Crystal record: Nb4PdAg (Cmmm)

This crystal was derived from Zr4PdAg (Cmmm) by replacing Zr by Nb.

The geometry is from r2SCAN (our DFT code, 500 eV cutoff) under symmetry constraints. Values from the hybrid HSE06 (our DFT code), PBEsol (our DFT code) and the hybrid HISS+SOC (our DFT code) follow a separate relaxation.

Computing times, on virtual CPUs of a shared AMD EPYC server
Method | k-points | One run
r2SCAN (our DFT code) | 9×9×8 | 69 s on 1 CPU
PBEsol (our DFT code) | 9×9×8 | 49 s on 1 CPU
rMS-RPBEl (VASP) | 9×9×8 | not given
r2SCAN+SOC (our DFT code) | 9×9×8 | 86 s on 2 CPUs
HSE06 (our DFT code) | 7×7×7 | 60 s on 4 CPUs
HISS+SOC (our DFT code) | 7×7×7 | 4.7 min on 16 CPUs
One run is the wall time to compute the 6-atom cell from scratch, at fixed geometry with those k-points, plus any analysis of its bands, orbitals and charges, which differs between methods.

The cell's proportions changed by 52% as it relaxed. HSE06 tends to make a metal's bands too wide and its moments too large, so a GGA is often nearer to measurement. HISS+SOC tends to make a metal's bands too wide and its moments too large, so a GGA is often nearer to measurement. HISS is a doubly range-separated hybrid on PBE, with exact exchange only at middle range. The density of states is a broadened average over interpolated bands, and can be 20% or more from the value at the Fermi level itself.

data_Nb4PdAg
_symmetry_space_group_name_H-M 'Cmmm'
_symmetry_Int_Tables_number 65
_cell_length_a 3.505
_cell_length_b 13.567
_cell_length_c 4.327
_cell_angle_alpha 90
_cell_angle_beta 90
_cell_angle_gamma 90
loop_
_atom_site_label
_atom_site_fract_x
_atom_site_fract_y
_atom_site_fract_z
Nb1 0 0.3353 0
Nb2 0 0.1673 0.5
Pd1 0 0 0
Ag1 0 0.5 0.5

Property | r2SCAN | HSE06 | PBEsol | HISS+SOC
Formation energy (eV/atom) | −0.082 | −0.112 | −0.096 | n/a
Volume per atom (Å³) | 17.14 | 16.99 | 16.71 | 16.97
Bulk modulus (GPa) | n/a | n/a | 185 | n/a
Density of states at E_F (states/eV per atom) | 0.55 | 0.48 | 0.56 | 0.49
Shear modulus (GPa) | n/a | n/a | 70 | n/a
Debye temperature from elasticity (K) | n/a | n/a | 351 | n/a
Highest phonon at Γ (cm⁻¹) | 249 | 264 | 249 | n/a

It has no band gap in r2SCAN, and the states at the Fermi level are mainly Nb d. It has none in HSE06 or HISS+SOC either.

At 0 K, r2SCAN finds no imaginary vibration at the zone centre.